Relaxed structures: MgCd3S4

In MgCd3S4, every Cd atom was replaced by Zn, Hg or Pb. Each began in the structure of MgCd3S4, and the atoms and the lattice relaxed within its symmetry.

MgCd3S4 (P3m1), relaxed in HSE06 (our DFT code):
{"group": "P3m1", "cell": {"a": 4.135, "c": 13.4}, "sites": [["Cd", "1b", "1/3", "2/3", 0.5002], ["Cd", "1c", "2/3", "1/3", 0.2458], ["Cd", "1c", "2/3", "1/3", 0.7553], ["Mg", "1b", "1/3", "2/3", 0.9984], ["S", "1b", "1/3", "2/3", 0.1816], ["S", "1b", "1/3", "2/3", 0.6908], ["S", "1c", "2/3", "1/3", 0.4363], ["S", "1c", "2/3", "1/3", 0.9457]]}

MgCd3S4 (P3m1), relaxed in LDA (our DFT code):
{"group": "P3m1", "cell": {"a": 4.052, "c": 13.144}, "sites": [["Cd", "1b", "1/3", "2/3", 0.5003], ["Cd", "1c", "2/3", "1/3", 0.2468], ["Cd", "1c", "2/3", "1/3", 0.7547], ["Mg", "1b", "1/3", "2/3", 0.9981], ["S", "1b", "1/3", "2/3", 0.1827], ["S", "1b", "1/3", "2/3", 0.6903], ["S", "1c", "2/3", "1/3", 0.4366], ["S", "1c", "2/3", "1/3", 0.9446]]}

MgCd3S4 (P3m1), relaxed in HISS (our DFT code):
{"group": "P3m1", "cell": {"a": 4.115, "c": 13.332}, "sites": [["Cd", "1b", "1/3", "2/3", 0.5002], ["Cd", "1c", "2/3", "1/3", 0.2461], ["Cd", "1c", "2/3", "1/3", 0.7549], ["Mg", "1b", "1/3", "2/3", 0.9984], ["S", "1b", "1/3", "2/3", 0.1821], ["S", "1b", "1/3", "2/3", 0.6907], ["S", "1c", "2/3", "1/3", 0.4364], ["S", "1c", "2/3", "1/3", 0.9452]]}

MgCd3S4 (P3m1), relaxed in vdW-DF-cx (SIESTA):
{"group": "P3m1", "cell": {"a": 4.116, "c": 13.348}, "sites": [["Cd", "1b", "1/3", "2/3", 0.4998], ["Cd", "1c", "2/3", "1/3", 0.2476], ["Cd", "1c", "2/3", "1/3", 0.7536], ["Mg", "1b", "1/3", "2/3", 0.9986], ["S", "1b", "1/3", "2/3", 0.1838], ["S", "1b", "1/3", "2/3", 0.6895], ["S", "1c", "2/3", "1/3", 0.4371], ["S", "1c", "2/3", "1/3", 0.9439]]}

MgZn3S4 (P3m1), relaxed in HSE06 (our DFT code):
{"group": "P3m1", "cell": {"a": 3.877, "c": 12.69}, "sites": [["Mg", "1b", "1/3", "2/3", 0.0001], ["S", "1b", "1/3", "2/3", 0.1939], ["S", "1b", "1/3", "2/3", 0.6862], ["S", "1c", "2/3", "1/3", 0.4405], ["S", "1c", "2/3", "1/3", 0.9315], ["Zn", "1b", "1/3", "2/3", 0.5005], ["Zn", "1c", "2/3", "1/3", 0.255], ["Zn", "1c", "2/3", "1/3", 0.7463]]}

MgZn3S4 (P3m1), relaxed in LDA (our DFT code):
{"group": "P3m1", "cell": {"a": 3.786, "c": 12.475}, "sites": [["Mg", "1b", "1/3", "2/3", 0.0012], ["S", "1b", "1/3", "2/3", 0.1959], ["S", "1b", "1/3", "2/3", 0.6851], ["S", "1c", "2/3", "1/3", 0.4409], ["S", "1c", "2/3", "1/3", 0.9286], ["Zn", "1b", "1/3", "2/3", 0.5007], ["Zn", "1c", "2/3", "1/3", 0.2566], ["Zn", "1c", "2/3", "1/3", 0.745]]}

MgZn3S4 (P3m1), relaxed in vdW-DF-cx (SIESTA):
{"group": "P3m1", "cell": {"a": 3.853, "c": 12.668}, "sites": [["Mg", "1b", "1/3", "2/3", 0.0018], ["S", "1b", "1/3", "2/3", 0.1971], ["S", "1b", "1/3", "2/3", 0.6845], ["S", "1c", "2/3", "1/3", 0.4412], ["S", "1c", "2/3", "1/3", 0.9284], ["Zn", "1b", "1/3", "2/3", 0.5], ["Zn", "1c", "2/3", "1/3", 0.2569], ["Zn", "1c", "2/3", "1/3", 0.7441]]}

MgHg3S4 (P3m1), relaxed in HSE06 (our DFT code):
{"group": "P3m1", "cell": {"a": 4.152, "c": 13.479}, "sites": [["Hg", "1b", "1/3", "2/3", 0.5003], ["Hg", "1c", "2/3", "1/3", 0.2453], ["Hg", "1c", "2/3", "1/3", 0.7569], ["Mg", "1b", "1/3", "2/3", 0.9976], ["S", "1b", "1/3", "2/3", 0.1803], ["S", "1b", "1/3", "2/3", 0.6908], ["S", "1c", "2/3", "1/3", 0.4356], ["S", "1c", "2/3", "1/3", 0.9471]]}

MgHg3S4 (P3m1), relaxed in r2SCAN (our DFT code):
{"group": "P3m1", "cell": {"a": 4.152, "c": 13.505}, "sites": [["Hg", "1b", "1/3", "2/3", 0.5005], ["Hg", "1c", "2/3", "1/3", 0.2455], ["Hg", "1c", "2/3", "1/3", 0.7573], ["Mg", "1b", "1/3", "2/3", 0.9974], ["S", "1b", "1/3", "2/3", 0.1797], ["S", "1b", "1/3", "2/3", 0.6907], ["S", "1c", "2/3", "1/3", 0.4354], ["S", "1c", "2/3", "1/3", 0.9476]]}

MgHg3S4 (P3m1), relaxed in LDA (our DFT code):
{"group": "P3m1", "cell": {"a": 4.083, "c": 13.228}, "sites": [["Hg", "1b", "1/3", "2/3", 0.5], ["Hg", "1c", "2/3", "1/3", 0.2454], ["Hg", "1c", "2/3", "1/3", 0.7565], ["Mg", "1b", "1/3", "2/3", 0.9972], ["S", "1b", "1/3", "2/3", 0.1813], ["S", "1b", "1/3", "2/3", 0.6906], ["S", "1c", "2/3", "1/3", 0.4358], ["S", "1c", "2/3", "1/3", 0.9471]]}

MgHg3S4 (P3m1), relaxed in vdW-DF-cx (SIESTA):
{"group": "P3m1", "cell": {"a": 4.178, "c": 13.14}, "sites": [["Hg", "1b", "1/3", "2/3", 0.4959], ["Hg", "1c", "2/3", "1/3", 0.2421], ["Hg", "1c", "2/3", "1/3", 0.7527], ["Mg", "1b", "1/3", "2/3", 0.9978], ["S", "1b", "1/3", "2/3", 0.1866], ["S", "1b", "1/3", "2/3", 0.6919], ["S", "1c", "2/3", "1/3", 0.4384], ["S", "1c", "2/3", "1/3", 0.9487]]}

MgPb3S4 (P3m1), unstable to distortion according to a learned potential, relaxed in PBEsol (VASP):
{"group": "P3m1", "cell": {"a": 4.116, "c": 16.547}, "sites": [["Mg", "1b", "1/3", "2/3", 0.002], ["Pb", "1b", "1/3", "2/3", 0.5063], ["Pb", "1c", "2/3", "1/3", 0.2367], ["Pb", "1c", "2/3", "1/3", 0.775], ["S", "1b", "1/3", "2/3", 0.1552], ["S", "1b", "1/3", "2/3", 0.6912], ["S", "1c", "2/3", "1/3", 0.4232], ["S", "1c", "2/3", "1/3", 0.9644]]}

MgPb3S4 (P3m1), unstable to distortion according to a learned potential, relaxed in r2SCAN (our DFT code):
{"group": "P3m1", "cell": {"a": 4.101, "c": 17.113}, "sites": [["Mg", "1b", "1/3", "2/3", 0.0026], ["Pb", "1b", "1/3", "2/3", 0.5049], ["Pb", "1c", "2/3", "1/3", 0.2338], ["Pb", "1c", "2/3", "1/3", 0.7752], ["S", "1b", "1/3", "2/3", 0.1534], ["S", "1b", "1/3", "2/3", 0.6932], ["S", "1c", "2/3", "1/3", 0.4232], ["S", "1c", "2/3", "1/3", 0.9678]]}

MgPb3S4 (P3m1), unstable to distortion according to a learned potential, relaxed in LDA (our DFT code):
{"group": "P3m1", "cell": {"a": 4.056, "c": 16.439}, "sites": [["Mg", "1b", "1/3", "2/3", 0.002], ["Pb", "1b", "1/3", "2/3", 0.5069], ["Pb", "1c", "2/3", "1/3", 0.2373], ["Pb", "1c", "2/3", "1/3", 0.7756], ["S", "1b", "1/3", "2/3", 0.1546], ["S", "1b", "1/3", "2/3", 0.6907], ["S", "1c", "2/3", "1/3", 0.4228], ["S", "1c", "2/3", "1/3", 0.9641]]}

MgPb3S4 (P3m1), unstable to distortion according to a learned potential, relaxed in HISS (our DFT code):
{"group": "P3m1", "cell": {"a": 4.079, "c": 17.241}, "sites": [["Mg", "1b", "1/3", "2/3", 0.0026], ["Pb", "1b", "1/3", "2/3", 0.5035], ["Pb", "1c", "2/3", "1/3", 0.2319], ["Pb", "1c", "2/3", "1/3", 0.7743], ["S", "1b", "1/3", "2/3", 0.1539], ["S", "1b", "1/3", "2/3", 0.6944], ["S", "1c", "2/3", "1/3", 0.424], ["S", "1c", "2/3", "1/3", 0.9693]]}

MgPb3S4 (P3m1), unstable to distortion according to a learned potential, relaxed in vdW-DF-cx (SIESTA):
{"group": "P3m1", "cell": {"a": 4.173, "c": 16.568}, "sites": [["Mg", "1b", "1/3", "2/3", 0.0014], ["Pb", "1b", "1/3", "2/3", 0.5075], ["Pb", "1c", "2/3", "1/3", 0.2386], ["Pb", "1c", "2/3", "1/3", 0.7757], ["S", "1b", "1/3", "2/3", 0.1555], ["S", "1b", "1/3", "2/3", 0.6903], ["S", "1c", "2/3", "1/3", 0.4226], ["S", "1c", "2/3", "1/3", 0.9625]]}

MgZn3S4 (P3m1), held on the lattice of MgCd3S4, relaxed in HSE06 (our DFT code):
{"group": "P3m1", "cell": {"a": 4.135, "c": 13.4}, "sites": [["Mg", "1b", "1/3", "2/3", 0.9976], ["S", "1b", "1/3", "2/3", 0.1944], ["S", "1b", "1/3", "2/3", 0.6864], ["S", "1c", "2/3", "1/3", 0.441], ["S", "1c", "2/3", "1/3", 0.9314], ["Zn", "1b", "1/3", "2/3", 0.5008], ["Zn", "1c", "2/3", "1/3", 0.2558], ["Zn", "1c", "2/3", "1/3", 0.7464]]}

MgZn3S4 (P3m1), held on the lattice of MgCd3S4, relaxed in PBEsol (VASP):
{"group": "P3m1", "cell": {"a": 4.104, "c": 13.296}, "sites": [["Mg", "1b", "1/3", "2/3", 0.9976], ["S", "1b", "1/3", "2/3", 0.1963], ["S", "1b", "1/3", "2/3", 0.6858], ["S", "1c", "2/3", "1/3", 0.4416], ["S", "1c", "2/3", "1/3", 0.9294], ["Zn", "1b", "1/3", "2/3", 0.5009], ["Zn", "1c", "2/3", "1/3", 0.2571], ["Zn", "1c", "2/3", "1/3", 0.7453]]}

MgZn3S4 (P3m1), held on the lattice of MgCd3S4, relaxed in r2SCAN (our DFT code):
{"group": "P3m1", "cell": {"a": 4.129, "c": 13.396}, "sites": [["Mg", "1b", "1/3", "2/3", 0.9974], ["S", "1b", "1/3", "2/3", 0.1955], ["S", "1b", "1/3", "2/3", 0.6859], ["S", "1c", "2/3", "1/3", 0.4414], ["S", "1c", "2/3", "1/3", 0.9302], ["Zn", "1b", "1/3", "2/3", 0.501], ["Zn", "1c", "2/3", "1/3", 0.2568], ["Zn", "1c", "2/3", "1/3", 0.7458]]}

MgZn3S4 (P3m1), held on the lattice of MgCd3S4, relaxed in LDA (our DFT code):
{"group": "P3m1", "cell": {"a": 4.052, "c": 13.143}, "sites": [["Mg", "1b", "1/3", "2/3", 0.9977], ["S", "1b", "1/3", "2/3", 0.1972], ["S", "1b", "1/3", "2/3", 0.6854], ["S", "1c", "2/3", "1/3", 0.4419], ["S", "1c", "2/3", "1/3", 0.9285], ["Zn", "1b", "1/3", "2/3", 0.5009], ["Zn", "1c", "2/3", "1/3", 0.2577], ["Zn", "1c", "2/3", "1/3", 0.7447]]}

MgZn3S4 (P3m1), held on the lattice of MgCd3S4, relaxed in vdW-DF-cx (SIESTA):
{"group": "P3m1", "cell": {"a": 4.115, "c": 13.348}, "sites": [["Mg", "1b", "1/3", "2/3", 0.9992], ["S", "1b", "1/3", "2/3", 0.1988], ["S", "1b", "1/3", "2/3", 0.6845], ["S", "1c", "2/3", "1/3", 0.4421], ["S", "1c", "2/3", "1/3", 0.928], ["Zn", "1b", "1/3", "2/3", 0.4999], ["Zn", "1c", "2/3", "1/3", 0.2578], ["Zn", "1c", "2/3", "1/3", 0.7436]]}
